Relaxed structures: Ti2PtNiAl2

In Ti2PtNiAl2, every Pt atom was replaced by Ru or Ag. Each began in the structure of Ti2PtNiAl2, and the atoms and the lattice relaxed within its symmetry.

Ti2PtNiAl2 (P-6m2), relaxed in LDA (GPAW):
{"group": "P-6m2", "cell": {"a": 4.31, "c": 5.188}, "sites": [["Al", "1b", 0, 0, 0.5], ["Al", "1c", "1/3", "2/3", 0], ["Ni", "1a", 0, 0, 0], ["Pt", "1d", "1/3", "2/3", 0.5], ["Ti", "2i", "2/3", "1/3", 0.2437]]}

Ti2RuNiAl2 (P-6m2), unstable to distortion according to a learned potential, relaxed in LDA (GPAW):
{"group": "P-6m2", "cell": {"a": 4.295, "c": 5.128}, "sites": [["Al", "1b", 0, 0, 0.5], ["Al", "1c", "1/3", "2/3", 0], ["Ni", "1a", 0, 0, 0], ["Ru", "1d", "1/3", "2/3", 0.5], ["Ti", "2i", "2/3", "1/3", 0.2575]]}

Ti2AgNiAl2 (P-6m2), relaxed in LDA (GPAW):
{"group": "P-6m2", "cell": {"a": 4.303, "c": 5.378}, "sites": [["Ag", "1d", "1/3", "2/3", 0.5], ["Al", "1b", 0, 0, 0.5], ["Al", "1c", "1/3", "2/3", 0], ["Ni", "1a", 0, 0, 0], ["Ti", "2i", "2/3", "1/3", 0.236]]}
